Relaxed structures: Sc3Ru2Ir

Films of Sc3Ru2Ir with (110) faces were cut to different thicknesses. Each has the bulk's composition, and bare surfaces. The in-plane lattice was held at the bulk's, and all atoms relaxed.

The (110) surface of Sc3Ru2Ir (P4/mmm), 4.5 Å film, relaxed in r2SCAN (VASP):
12
Lattice="9.6197 0 0 0 4.5257 0 0 0 15.2413" pbc="T T F"
Sc 0 2.263 5.908
Sc 3.288 2.263 6.427
Sc 6.332 2.263 6.427
Ir 4.81 0 6.649
Ru 1.301 0 7.072
Ru 8.319 0 7.072
Ru 1.301 2.263 8.169
Ru 8.319 2.263 8.169
Ir 4.81 2.263 8.592
Sc 3.288 0 8.815
Sc 6.332 0 8.815
Sc 0 0 9.334

The (110) surface of Sc3Ru2Ir (P4/mmm), 4.5 Å film, relaxed in PBEsol (Quantum ESPRESSO):
12
Lattice="9.5262 0 0 0 4.4776 0 0 0 15.2413" pbc="T T F"
Sc 0 2.239 5.936
Sc 3.243 2.239 6.432
Sc 6.284 2.239 6.432
Ir 4.763 0 6.669
Ru 1.297 0 7.049
Ru 8.229 0 7.049
Ru 1.297 2.239 8.193
Ru 8.229 2.239 8.193
Ir 4.763 2.239 8.573
Sc 3.243 0 8.809
Sc 6.284 0 8.809
Sc 0 0 9.306

The (110) surface of Sc3Ru2Ir (P4/mmm), 6.7 Å film, relaxed in r2SCAN (VASP):
18
Lattice="9.6197 0 0 0 4.5257 0 0 0 17.4827" pbc="T T F"
Ru 1.586 0 6.545
Ru 8.034 0 6.545
Sc 0 2.263 6.532
Sc 3.224 2.263 6.451
Sc 6.396 2.263 6.451
Ir 4.81 0 6.578
Sc 0 0 8.741
Sc 3.198 0 8.741
Sc 6.422 0 8.741
Ru 1.627 2.263 8.741
Ir 4.81 2.263 8.741
Ru 7.993 2.263 8.741
Ru 1.586 0 10.938
Ir 4.81 0 10.904
Ru 8.034 0 10.938
Sc 0 2.263 10.951
Sc 3.224 2.263 11.032
Sc 6.396 2.263 11.032

The (110) surface of Sc3Ru2Ir (P4/mmm), 6.7 Å film, relaxed in PBEsol (Quantum ESPRESSO):
18
Lattice="9.5262 0 0 0 4.4776 0 0 0 17.4827" pbc="T T F"
Sc 0 2.239 6.538
Sc 3.185 2.239 6.464
Sc 6.341 2.239 6.464
Ru 1.562 0 6.588
Ir 4.763 0 6.605
Ru 7.965 0 6.588
Sc 0 0 8.741
Sc 3.167 0 8.741
Sc 6.359 0 8.741
Ru 1.612 2.239 8.741
Ir 4.763 2.239 8.741
Ru 7.914 2.239 8.741
Ru 1.562 0 10.895
Ir 4.763 0 10.878
Ru 7.965 0 10.895
Sc 0 2.239 10.945
Sc 3.185 2.239 11.019
Sc 6.341 2.239 11.019

The (110) surface of Sc3Ru2Ir (P4/mmm), 9.0 Å film, relaxed in r2SCAN (VASP):
24
Lattice="9.6197 0 0 0 4.5257 0 0 0 19.724" pbc="T T F"
Sc 3.226 2.263 6.447
Sc 6.393 2.263 6.447
Ru 1.552 0 6.523
Ru 8.068 0 6.523
Sc 0 2.263 6.543
Ir 4.81 0 6.578
Sc 0 0 8.746
Sc 3.184 0 8.718
Sc 6.435 0 8.718
Ru 1.619 2.263 8.71
Ir 4.81 2.263 8.709
Ru 8 2.263 8.71
Ru 1.619 0 11.014
Ir 4.81 0 11.015
Ru 8 0 11.014
Sc 0 2.263 10.978
Sc 3.184 2.263 11.006
Sc 6.435 2.263 11.006
Ir 4.81 2.263 13.146
Sc 0 0 13.181
Ru 1.552 2.263 13.201
Ru 8.068 2.263 13.201
Sc 3.226 0 13.277
Sc 6.393 0 13.277

The (110) surface of Sc3Ru2Ir (P4/mmm), 9.0 Å film, relaxed in PBEsol (Quantum ESPRESSO):
24
Lattice="9.5262 0 0 0 4.4776 0 0 0 19.724" pbc="T T F"
Sc 3.188 2.239 6.473
Sc 6.338 2.239 6.473
Ru 1.534 0 6.585
Ir 4.763 0 6.62
Ru 7.992 0 6.585
Sc 0 2.239 6.564
Sc 3.152 0 8.733
Sc 6.374 0 8.733
Ru 1.605 2.239 8.717
Ir 4.763 2.239 8.718
Ru 7.921 2.239 8.717
Sc 0 0 8.764
Ru 1.605 0 11.007
Ir 4.763 0 11.006
Ru 7.921 0 11.007
Sc 0 2.239 10.96
Sc 3.152 2.239 10.991
Sc 6.374 2.239 10.991
Ru 1.534 2.239 13.139
Ir 4.763 2.239 13.104
Ru 7.992 2.239 13.139
Sc 0 0 13.16
Sc 3.188 0 13.251
Sc 6.338 0 13.251
